Triclinic Pd2SeTeS2 from first principles

This crystal was built from Pd2SeS3 (P21; itself made from PdS2 by substitution) by replacing 33.3% of the S by Te in an ordered pattern.

We optimised the atoms and lattice with plane-wave rVV10 in our DFT code. We then ran MS-PBEl (VASP) and r2SCAN+rVV10 (VASP) on the result.

Computing times, on virtual CPUs of a shared AMD EPYC server
Method | k-points | One run
rVV10 (our DFT code) | 5×5×4 | 3.1 min on 1 CPU
MS-PBEl (VASP) | 5×5×4 | not given
r2SCAN+rVV10 (VASP) | 5×5×4 | not given
One run is the wall time to compute the 12-atom cell from scratch, at fixed geometry with those k-points, plus any analysis of its bands, orbitals and charges, which differs between methods.

The formation energy's elemental references include the S8 molecule. MS-PBEl is a meta-GGA “made simple”, meant for molecules on metals. The density of states is a broadened average over interpolated bands, and can be 20% or more from the value at the Fermi level itself. The geometry comes from the rVV10 functional, which tends to make lattice constants too large, by up to about 3%.

The crystal is triclinic (P1). Its primitive cell in fractional coordinates:
a, b, c = 5.967, 5.867, 7.746 Å; α, β, γ = 89.96°, 89.29°, 89.39°
Te 0.8538 0.3829 0.1199
Te 0.6416 0.1175 0.6095
S 0.1289 0.8735 0.9188
S 0.368 0.6226 0.4278
S 0.8761 0.8985 0.4063
S 0.1422 0.4038 0.5667
Se 0.3597 0.094 0.0875
Se 0.627 0.5988 0.885
Pd 0.7596 0.5216 0.493
Pd 0.2454 0.0097 0.4947
Pd 0.2476 0.495 0.9993
Pd 0.7501 0.9821 0.9915

Property | Method and value
Formation energy (eV/atom) | rVV10 gives −0.278
Volume per atom (Å³) | rVV10 gives 22.59
Density of states within 0.4 eV of E_F (states/eV per atom) | rVV10 gives 0.25, MS-PBEl gives 0.19, r2SCAN+rVV10 gives 0.20

It has no band gap in rVV10, and the states at the Fermi level are mainly Pd d and S p.